Computed properties of TiCo7Ni (Imm2)

This crystal was derived from TiNi8 (I4/mmm) by replacing 87.5% of the Ni by Co in an ordered pattern.

How was it computed?
VASP relaxed the cell in PBEsol, with PBE PAW potentials (Ti_sv, Co, Ni), a 450 eV cutoff, Gaussian smearing of 0.1 eV. A copy was also relaxed with the machine-learned potential SevenNet-0.

Computing times, on virtual CPUs of a shared Intel Xeon server
Method | k-points | One run
PBEsol (VASP) | 9×9×9 | not given
SevenNet-0 | n/a | under 1 s on 1 CPU
PBEsol+DMFT (w2dynamics) | 10×10×10 | 17 min on 16 CPUs
One run is the wall time to compute the 9-atom cell from scratch, at fixed geometry with those k-points, plus any analysis of its bands, orbitals and charges, which differs between methods. DMFT's k-points and times are for primitive cells, which can have fewer atoms, and one run covers its bands and all the iterations of its loop.

The density of states is a broadened average over interpolated bands, and can be 20% or more from the value at the Fermi level itself. The spins were started parallel, and another order may lie lower.

Where are the atoms?
The crystal is orthorhombic (Imm2). Its primitive cell in fractional coordinates:
a, b, c = 5.543, 5.543, 5.543 Å; α, β, γ = 95.7°, 95.68°, 143.29°
Ti 0 0 0
Co 0.3279 0.3268 0.6547
Co 0.6728 0.6748 0.3476
Co 0.3279 0.6732 0.0011
Co 0.6728 0.3252 0.998
Co 0.0006 0.3391 0.3397
Co 0.0006 0.6609 0.6615
Co 0.6616 0 0.6616
Ni 0.3359 0 0.3359

What does the calculation predict?
Property | PBEsol | SevenNet-0
Formation energy (eV/atom) | −0.098 | −0.105
Spin moment per atom (μB) | 1.05 | n/a
Volume per atom (Å³) | 10.74 | 11.10
Bulk modulus (GPa) | n/a | 140
Density of states within 0.4 eV of E_F (states/eV per atom) | 1.17 | n/a

It has no band gap in PBEsol, and the states at the Fermi level are mainly Co d. Dynamical mean-field theory (PBEsol+DMFT in w2dynamics; U = 7.3 eV and J = 0.88 eV on Co d; U = 8.5 eV and J = 0.93 eV on Ni d; U = 3.7 eV and J = 0.57 eV on Ti d) describes the paramagnet at 600 K. Such results depend on U and J. The paramagnet is a Fermi liquid. It has a mass enhancement of 1.9 and no large unscreened d moment.

What is known of its stability?
At 0 K, SevenNet-0 finds no imaginary vibration in a supercell of 72 atoms. Its PBEsol energy of mixing from TiNi8 and TiCo8 in the I4/mmm structure is +8 meV/atom.